WGe3O8 (Immm)

WGe3O8 was modelled from GeO2 (P42/mnm) by replacing 25% of the Ge by W in an ordered pattern.

Structure relaxed by PBEsol in the program VASP. Relaxed separately: the machine-learned potential PET-OMAD-S.

Computing times, on virtual CPUs of a shared Intel Xeon server
Method | k-points | One run
PBEsol (VASP) | 8×8×8 | 3.1 min on 2 CPUs
PET-OMAD-S | n/a | under 1 s on 1 CPU
One run is the wall time to compute the 12-atom cell from scratch, at fixed geometry with those k-points, plus any analysis of its bands, orbitals and charges, which differs between methods.

The thermal expansion is from quasi-harmonic theory to first order, for the perfect crystal. Against 85 measured crystals, PBEsol's mean coefficient was typically 8% off in insulators and 12% in metals, mostly too low, and one time in ten a quarter off or more. The phonons were computed in supercells, with k-meshes of their own and a smearing of 0.3 eV. The learned potential's expansion is only a rough guide: typically 10% off PBEsol's, and at times a third or more. A metal's electrons add a small part, which the learned potential leaves out. The heat capacity is that of harmonic phonons and any free electrons at the static lattice, with the work of expansion. Against 97 measured crystals, PBEsol's heat capacity was typically 1.5% off, and one time in ten 5% or more.

The crystal is orthorhombic (Immm). Its primitive cell in POSCAR format:
WGe3O8
1.0
4.4796 -0.0266 3.0275
-0.0266 4.4796 3.0275
0.0266 -4.4796 3.0275
O W Ge
8 1 3
Direct
0.696 0.9936 0.2976
0.696 0.5064 0.8103
0.8049 0.9451 0.75
0.8084 0.4416 0.25
0.304 0.9936 0.6897
0.304 0.5064 0.2024
0.1951 0.5549 0.75
0.1916 0.0584 0.25
0.5 0.25 0.75
0.5 0.75 0.25
0 0.0041 0.0041
0 0.4959 0.4959

Formation energy (eV/atom): PBEsol gives −1.764
Volume per atom (Å³): PBEsol gives 10.13, PET-OMAD-S gives 10.12
Mean linear thermal expansion coefficient at 300 K (10⁻⁶/K): PBEsol gives 7.99, PET-OMAD-S gives 8.31
Heat capacity at constant pressure at 300 K (J/(K·mol of atoms)): PBEsol gives 19.0, PET-OMAD-S gives 19.0

It has no band gap in PBEsol, and the states at the Fermi level are mainly W d.

At 0 K, PBEsol finds no imaginary vibration at the zone centre.